Cs3KHf4Te8 (R3m)

Cs3KHf4Te8 was derived from KZrTe2 (R3m) by replacing Zr by Hf, then replacing 75% of the K by Cs in an ordered pattern.

Structure relaxed by r2SCAN in our DFT code. Relaxed separately: the hybrid HSE06 (our DFT code) and PBEsol (VASP).

Computing times, on virtual CPUs of a shared AMD EPYC server
Method | k-points | One run
r2SCAN (our DFT code) | 5×5×5 | 2.6 min on 2 CPUs
r2SCAN (VASP) | 5×5×5 | not given
PBEsol (VASP) | 5×5×5 | not given
HISS (our DFT code) | 5×5×5 | 1.8 min on 16 CPUs
HSE06 (our DFT code) | 5×5×5 | 92 s on 16 CPUs
One run is the wall time to compute the 16-atom cell from scratch, at fixed geometry with those k-points, plus any analysis of its bands, orbitals and charges, which differs between methods.

HSE06 tends to make a metal's bands too wide and its moments too large, so a GGA is often nearer to measurement. The density of states is a broadened average over interpolated bands, and can be 20% or more from the value at the Fermi level itself. The k-mesh alone can make changes of about 3% in the density of states, so its trend here is hardly resolved.

data_Cs3KHf4Te8
_symmetry_space_group_name_H-M 'R3m'
_symmetry_Int_Tables_number 160
_cell_length_a 8.342
_cell_length_b 8.342
_cell_length_c 26.816
_cell_angle_alpha 90
_cell_angle_beta 90
_cell_angle_gamma 120
loop_
_atom_site_label
_atom_site_fract_x
_atom_site_fract_y
_atom_site_fract_z
Cs1 0.1668 0.3335 0.3325
K1 0 0 0.0018
Hf1 0.5 0 0.1674
Hf2 0 0 0.1713
Te1 0 0 0.5621
Te2 0.341 0.1705 0.231
Te3 0.1633 0.3266 0.1058
Te4 0 0 0.7722

Property | r2SCAN | HSE06 | PBEsol
Formation energy (eV/atom) | −1.029 | −0.986 | −0.870
Volume per atom (Å³) | 33.67 | 33.35 | 32.01
Density of states within 0.4 eV of E_F (states/eV per atom) | 0.48 | 0.40 | 0.45

It has no band gap in r2SCAN, and the states at the Fermi level are mainly Hf d. It has none in HISS or HSE06 either.

At 0 K, the machine-learned potential PET-OMat-S finds no imaginary vibration in a supercell of 64 atoms. Its r2SCAN energy of mixing from KHfTe2 and CsHfTe2 in the R3m structure is +9 meV/atom.